Relaxed structures: LuTaO4

In LuTaO4, one O atom in 24 (next to 1 Lu and 2 Ta) was replaced by N or S. All runs used one cell of 36 atoms, in which the atoms and the lattice relaxed.

N substituting for O (next to 1 Lu and 2 Ta) in LuTaO4 (C2/m), 1 in 24, spin-polarized, relaxed in HSE06:
36
Lattice="2.1031 -3.9457 -6.7148 -4.6062 1.9725 -6.7988 6.7091 5.918 0.0845" pbc="T T T"
O -1.252 0 -12.215
Ta -1.598 -1.977 -12.132
Lu 1.137 0.002 -12.023
O 5.036 3.921 -10.233
O 1.304 0.008 -9.908
O 1.21 3.932 -9.94
Lu -1.556 1.967 -8.193
Ta 1.216 0.003 -8.092
Ta 1.137 3.946 -8.125
Lu 5.232 3.944 -8.124
O 0.878 -1.974 -7.999
O 0.857 1.982 -7.991
O -0.821 0.005 -7.715
O -3.653 1.963 -7.661
O -0.892 3.948 -7.704
O 3.051 0.012 -7.574
O 5.893 1.965 -7.636
N 3.067 3.946 -7.593
O 1.162 -0.003 -5.853
O -1.662 1.97 -5.798
O 7.877 1.969 -5.766
O 1.133 3.949 -5.822
O 5.035 0.002 -5.709
O 5.071 3.945 -5.681
O 3.365 5.911 -5.455
O 3.353 1.979 -5.45
Lu -0.952 -0.007 -5.312
Ta 3 0.001 -5.324
Ta 2.986 3.944 -5.336
Lu 5.757 1.975 -5.244
O 2.884 0.013 -3.508
O 2.888 3.956 -3.501
O -0.771 0.004 -3.198
Lu 3.042 3.953 -1.403
Ta 5.827 5.917 -1.299
O 5.47 3.937 -1.205

N substituting for O (next to 1 Lu and 2 Ta) in LuTaO4 (C2/m), 1 in 24, spin-polarized, relaxed in PBEsol:
36
Lattice="2.0886 -3.9438 -6.6843 -4.5827 1.9719 -6.7708 6.6725 5.9171 0.0861" pbc="T T T"
O -1.255 0.001 -12.157
Ta -1.59 -1.972 -12.078
Lu 1.117 0.004 -11.981
O 5.009 3.911 -10.168
O 1.285 0.007 -9.882
O 1.21 3.93 -9.908
Lu -1.541 1.971 -8.151
Ta 1.198 -0.002 -8.058
Ta 1.138 3.945 -8.08
Lu 5.184 3.941 -8.068
O 0.868 -1.973 -7.959
O 0.851 1.978 -7.949
O -0.84 0.005 -7.682
O -0.903 3.947 -7.663
O -3.625 1.965 -7.632
O 5.841 1.965 -7.6
O 3.041 0.009 -7.546
N 3.047 3.94 -7.543
O 1.143 -0.001 -5.824
O -1.642 1.97 -5.778
O 1.109 3.951 -5.782
O 5.019 0.004 -5.686
O 7.82 1.97 -5.734
O 5.062 3.945 -5.662
O 3.334 1.98 -5.441
O 3.345 5.911 -5.44
Lu -0.954 -0.006 -5.298
Ta 2.987 0.001 -5.305
Ta 2.971 3.946 -5.328
Lu 5.718 1.976 -5.222
O 2.875 0.032 -3.479
O 2.894 3.95 -3.476
O -0.77 0.005 -3.202
Lu 3.035 3.949 -1.395
Ta 5.788 5.919 -1.293
O 5.445 3.939 -1.193

N substituting for O (next to 1 Lu and 2 Ta) in LuTaO4 (C2/m), 1 in 24, spin-polarized, relaxed in r2SCAN:
36
Lattice="2.0999 -3.9462 -6.7098 -4.5921 1.9731 -6.7918 6.6914 5.9186 0.0822" pbc="T T T"
O -1.249 0 -12.202
Ta -1.589 -1.976 -12.113
Lu 1.136 0.003 -12.021
O 5.033 3.916 -10.21
O 1.298 0.008 -9.914
O 1.206 3.931 -9.946
Lu -1.549 1.969 -8.179
Ta 1.213 0.001 -8.093
Ta 1.138 3.947 -8.124
Lu 5.212 3.944 -8.108
O 0.88 -1.974 -7.991
O 0.861 1.982 -7.981
O -0.828 0.005 -7.71
O -3.637 1.964 -7.658
O -0.897 3.949 -7.695
O 3.05 0.011 -7.575
O 5.87 1.965 -7.633
N 3.06 3.947 -7.586
O 1.157 -0.002 -5.844
O -1.647 1.97 -5.793
O 7.854 1.968 -5.758
O 1.124 3.951 -5.806
O 5.032 0.002 -5.707
O 5.072 3.945 -5.682
O 3.345 1.979 -5.452
O 3.357 5.911 -5.456
Lu -0.947 -0.006 -5.314
Ta 2.996 0.001 -5.315
Ta 2.98 3.944 -5.333
Lu 5.744 1.975 -5.247
O 2.882 0.019 -3.493
O 2.894 3.954 -3.489
O -0.77 0.004 -3.209
Lu 3.036 3.953 -1.4
Ta 5.81 5.92 -1.307
O 5.46 3.938 -1.204

S substituting for O (next to 1 Lu and 2 Ta) in LuTaO4 (C2/m), 1 in 24, relaxed in PBEsol:
36
Lattice="2.1081 -3.8821 -6.6707 -4.6515 1.9858 -6.7921 6.8219 5.9386 0.0471" pbc="T T T"
O -1.22 0.099 -12.244
Ta -1.592 -1.854 -12.123
Lu 1.155 0.106 -11.995
O 5.281 4.086 -10.253
O 1.026 4.006 -9.964
O 1.308 0.062 -9.879
Lu -1.575 1.967 -8.164
Ta 1.008 4.008 -8.152
Lu 5.575 4.026 -8.215
Lu 5.154 0.161 -8.063
Ta 1.233 0.116 -8.045
O 0.682 2.007 -7.994
O 0.96 -1.909 -7.949
S 3.218 3.427 -7.876
O -0.976 4.009 -7.717
O -0.815 0.028 -7.631
O -3.672 1.918 -7.646
O 6.053 2.05 -7.58
O 3.073 0.158 -7.535
O 1.186 4.06 -5.876
O 1.18 0.082 -5.802
O -1.637 2.004 -5.808
O 5.1 0.092 -5.701
O 8.005 2.086 -5.708
O 5.125 4.008 -5.665
O 3.448 5.963 -5.478
Lu -0.962 0.027 -5.304
Ta 3.035 0.098 -5.278
O 3.409 2.024 -5.264
Lu 5.844 2.057 -5.26
Ta 3.049 4.024 -5.319
O 2.888 -0.052 -3.46
O 2.887 4.058 -3.493
O -0.794 -0.003 -3.187
Ta 5.961 5.914 -1.312
O 5.527 3.966 -1.213

S substituting for O (next to 1 Lu and 2 Ta) in LuTaO4 (C2/m), 1 in 24, relaxed in r2SCAN:
36
Lattice="2.1222 -3.8862 -6.6922 -4.6643 1.9847 -6.8063 6.8505 5.9434 0.0428" pbc="T T T"
O -1.221 0.092 -12.278
Ta -1.587 -1.863 -12.145
Lu 1.176 0.102 -12.027
O 5.351 4.081 -10.285
O 0.991 4.006 -9.995
O 1.329 0.067 -9.905
Lu -1.583 1.964 -8.182
Ta 1.006 4.007 -8.19
Lu 5.614 4.025 -8.233
Ta 1.251 0.113 -8.073
Lu 5.17 0.161 -8.089
O 0.981 -1.917 -7.97
O 0.694 2.007 -8.015
S 3.233 3.493 -7.935
O -0.799 0.028 -7.653
O -3.688 1.921 -7.659
O -0.975 4.011 -7.735
O 3.084 0.15 -7.559
O 6.095 2.044 -7.605
O 1.198 4.045 -5.886
O 1.196 0.077 -5.817
O -1.641 2.003 -5.821
O 5.117 0.091 -5.715
O 8.053 2.086 -5.718
O 5.149 4.007 -5.686
O 3.47 5.962 -5.495
Lu -0.954 0.022 -5.316
Ta 3.046 0.093 -5.288
O 3.418 2.026 -5.297
Lu 5.882 2.056 -5.279
Ta 3.059 4.023 -5.329
O 2.905 -0.042 -3.475
O 2.905 4.064 -3.504
O -0.788 -0.015 -3.192
Ta 5.993 5.911 -1.325
O 5.546 3.967 -1.219
